Hexagonal SmVC2 from first principles

The starting structure is that of ScCrC2 (Pmmn), with Sc replaced by Sm, and Cr replaced by V.

VASP relaxed the atoms and the lattice in PBE, with PBE PAW potentials (C, V_pv, Sm_3), a 520 eV cutoff, Gaussian smearing of 0.1 eV and 8×3×5 k-points along the computed cell's own vectors. The spins are collinear and spin–orbit coupling is left out, so no moment has an orbital part. An atom's moment is the part within a sphere round it, so the atoms' moments needn't add up to the cell's.

Computing times, on virtual CPUs of a shared Intel Xeon server
Method | k-points | Work | Runs | Total CPU time
PBE (VASP) | 8×3×5 | 1 cell of 16 atoms, relaxed | 5 | 78 min
A total includes any relaxation, mostly from another method's geometry, and further runs for band edges, spin states, other properties or references, whose cells and meshes can differ.

The 4f electrons of Sm are frozen in the core, as in Sm³⁺, so no computed moment includes theirs. By Hund's rules the free ion has 0.71 μB, from spin and orbit together, and a crystal's field can lower that. The PBE formation energy is against the pure elements, each relaxed by the same method, and has no fitted corrections. In a test on known compounds, such values lay typically 0.05 eV per atom from measured enthalpies, and over 0.18 in one case of ten. It doesn't show whether the crystal is stable against other compounds.

Net spin moment of the 16-atom cell, without the 4f electrons of Sm: PBE gives 0.00 μB
Formation energy: PBE gives −0.321 eV/atom
Volume: PBE gives 12.79 Å³ per atom

In PBE the state given has no atom with a moment of 0.1 μB or more, and no gap or one of under 0.1 eV. Its spins started with sizes of 2.5 μB on V. The crystal was first relaxed from a start with parallel spins, and two other patterns of signs were then tried at that geometry. Both ended with much the same moments as the first. An order that wasn't tried may lie lower. The relaxation kept the symmetry of the atoms and their starting spins. Any distortions of under 0.02 Å were then averaged out. The crystal started in the space group Pmmn and ended in P63/mmc.

The crystal is hexagonal (P63/mmc). Its 16-atom cell in fractional coordinates:
a, b, c = 3.413, 10.145, 5.911 Å; α, β, γ = 90°, 90°, 90°
C 0 0.4239 0.4167
C 0 0.5761 0.4167
C 0.5 0.0761 0.5833
C 0.5 0.9239 0.5833
C 0 0.9239 0.0833
C 0 0.0761 0.0833
C 0.5 0.5761 0.9167
C 0.5 0.4239 0.9167
V 0 0.5 0.0833
V 0.5 0 0.9167
V 0 0 0.4167
V 0.5 0.5 0.5833
Sm 0 0.75 0.75
Sm 0 0.25 0.75
Sm 0.5 0.75 0.25
Sm 0.5 0.25 0.25

Spin moments in μB, without the 4f electrons of Sm, in the same order of atoms:
PBE: 0.00 0.00 0.00 0.00 0.00 0.00 0.00 0.00 0.00 0.00 0.00 0.00 0.00 0.00 0.00 0.00